Tetragonal Mo6IrRh from first principles

Mo6IrRh was derived from Mo3Ir (Pm-3n) by making a 2 + 2 superlattice of Ir and Rh (001) planes.

The geometry is from r2SCAN (our DFT code, 500 eV cutoff) under symmetry constraints. Values from the hybrid HSE06 (our DFT code), PBEsol (our DFT code) and the machine-learned potential PET-MAD-S 1.6 follow a separate relaxation.

Computing times, on virtual CPUs of a shared AMD EPYC server
Method | k-points | One run
r2SCAN (our DFT code) | 7×7×3 | 2.1 min on 1 CPU
r2SCAN (VASP) | 7×7×3 | not given
PBEsol (our DFT code) | 7×7×3 | 78 s on 1 CPU
rMS-RPBEl (VASP) | 7×7×3 | not given
r2SCAN+SOC (our DFT code) | 7×7×3 | 4.2 min on 4 CPUs
HSE06 (our DFT code) | 7×7×3 | 3.8 min on 8 CPUs
PET-MAD-S 1.6 | n/a | under 1 s on 1 CPU
One run is the wall time to compute the 16-atom cell from scratch, at fixed geometry with those k-points, plus any analysis of its bands, orbitals and charges, which differs between methods.

HSE06 tends to make a metal's bands too wide and its moments too large, so a GGA is often nearer to measurement. The density of states is a broadened average over interpolated bands, and can be 20% or more from the value at the Fermi level itself.

Tetragonal, P-4m2 (No. 115), with a = 4.957 Å, c = 9.938 Å
Mo 4j (0.250, 0, 0.125), 4j (0, 0.250, 0.375), 2f (1/2, 1/2, 0.250), 1b (1/2, 1/2, 0), 1c (1/2, 1/2, 1/2)
Rh 2g (0, 1/2, 0.125)
Ir 2g (1/2, 0, 0.375)

Formation energy (eV/atom): r2SCAN gives −0.045, HSE06 gives −0.008, PBEsol gives −0.059, PET-MAD-S 1.6 gives −0.055
Volume per atom (Å³): r2SCAN gives 15.26, HSE06 gives 15.01, PBEsol gives 15.01, PET-MAD-S 1.6 gives 15.26
Bulk modulus (GPa): PBEsol gives 295, PET-MAD-S 1.6 gives 206
Density of states within 0.4 eV of E_F (states/eV per atom): r2SCAN gives 1.08, HSE06 gives 0.90, PBEsol gives 1.11
Shear modulus (GPa): PBEsol gives 113, PET-MAD-S 1.6 gives 84
Debye temperature from elasticity (K): PBEsol gives 414, PET-MAD-S 1.6 gives 358

It has no band gap in r2SCAN, and the states at the Fermi level are mainly Mo d. It has none in HSE06 either.

At 0 K, PBEsol finds no imaginary vibration at the zone centre.